Co3Fe2Ni5 (P4/mmm)

Co3Fe2Ni5 was derived from Mn3Fe2Ni5 (P4/mmm; itself made from NiMn by substitution) by replacing Mn by Co.

Quantum ESPRESSO relaxed the cell in PBE, with GBRV 1.5 ultrasoft PBE pseudopotentials, cutoffs of 45 Ry for the orbitals and 360 Ry for the density, and Gaussian smearing of 0.1 eV. A copy was also relaxed with the machine-learned potential SevenNet-0.

Computing times, on virtual CPUs of a shared server
Method | k-points | One run
PBE (Quantum ESPRESSO) | 11×11×2 | 4.8 min on 16 CPUs
SevenNet-0 | n/a | under 1 s on 1 CPU
One run is the wall time to compute the 10-atom cell from scratch, at fixed geometry with those k-points, plus any analysis of its bands, orbitals and charges, which differs between methods.

A machine-learned potential finds that this structure, once disturbed, distorts and gains at least 112 meV per atom. The density of states is a broadened average over interpolated bands, and can be 20% or more from the value at the Fermi level itself. The spins were started parallel, and another order may lie lower.

The crystal is tetragonal, P4/mmm (No. 123), with a = 2.982 Å, c = 12.702 Å. Its sites are Co 2g (0, 0, 0.3026), 1b (0, 0, 1/2); Fe 2g (0, 0, 0.1043); Ni 2h (1/2, 1/2, 0.2022), 1c (1/2, 1/2, 0), 2h (1/2, 1/2, 0.4001).

Formation energy (eV/atom): PBE gives 0.087, SevenNet-0 gives 0.074
Spin moment per atom (μB): PBE gives 1.44
Volume per atom (Å³): PBE gives 11.30, SevenNet-0 gives 11.07
Density of states at E_F (states/eV per atom): PBE gives 1.34

It has no band gap in PBE, and the states at the Fermi level are mainly Co d and Ni d.

At 0 K, SevenNet-0 finds it unstable against strain. In PBE it is unstable against its elements.